Relaxed structures: Ta2Nb4C3N3

In Ta2Nb4C3N3, every Ta atom was replaced by Zr or Mo. Each began in the structure of Ta2Nb4C3N3, and the atoms and the lattice relaxed within its symmetry.

Zr2Nb4C3N3 (P3m1), held on the lattice of Ta2Nb4C3N3, relaxed in PBE (GPAW):
{"group": "P3m1", "cell": {"a": 3.036, "c": 16.439}, "sites": [["C", "1a", 0, 0, 0.001], ["C", "1a", 0, 0, 0.5024], ["C", "1a", 0, 0, 0.6639], ["N", "1a", 0, 0, 0.1672], ["N", "1a", 0, 0, 0.3277], ["N", "1a", 0, 0, 0.8375], ["Nb", "1b", "1/3", "2/3", 0.0809], ["Nb", "1c", "2/3", "1/3", 0.249], ["Nb", "1c", "2/3", "1/3", 0.5837], ["Nb", "1c", "2/3", "1/3", 0.9192], ["Zr", "1b", "1/3", "2/3", 0.4198], ["Zr", "1b", "1/3", "2/3", 0.7477]]}
